Relaxed structures: Zr3GeO8

In Zr3GeO8, every Zr atom was replaced by Si, Sn or Ta. Each began in the structure of Zr3GeO8, and the atoms and the lattice relaxed within its symmetry.

Sn3GeO8 (I-42m), unstable to distortion according to a learned potential, relaxed in PBE (VASP):
{"group": "I-42m", "cell": {"a": 5.005, "c": 10.84}, "sites": [["Ge", "2a", 0, 0, 0], ["O", "8i", 0.2009, 0.2009, 0.6625], ["O", "8i", 0.2198, 0.2198, 0.9149], ["Sn", "2b", 0, 0, 0.5], ["Sn", "4d", 0, 0.5, 0.25]]}

Ta3GeO8 (I-42m), unstable to distortion according to a learned potential, relaxed in PBE (VASP):
{"group": "I-42m", "cell": {"a": 5.057, "c": 10.897}, "sites": [["Ge", "2a", 0, 0, 0], ["O", "8i", 0.2205, 0.2205, 0.4023], ["O", "8i", 0.2301, 0.2301, 0.1704], ["Ta", "2b", 0, 0, 0.5], ["Ta", "4d", 0, 0.5, 0.25]]}

Ta3GeO8 (I-42m), held on the lattice of Zr3GeO8, relaxed in PBE (VASP):
{"group": "I-42m", "cell": {"a": 5.049, "c": 10.584}, "sites": [["Ge", "2a", 0, 0, 0], ["O", "8i", 0.2226, 0.2226, 0.4001], ["O", "8i", 0.234, 0.234, 0.1656], ["Ta", "2b", 0, 0, 0.5], ["Ta", "4d", 0, 0.5, 0.25]]}
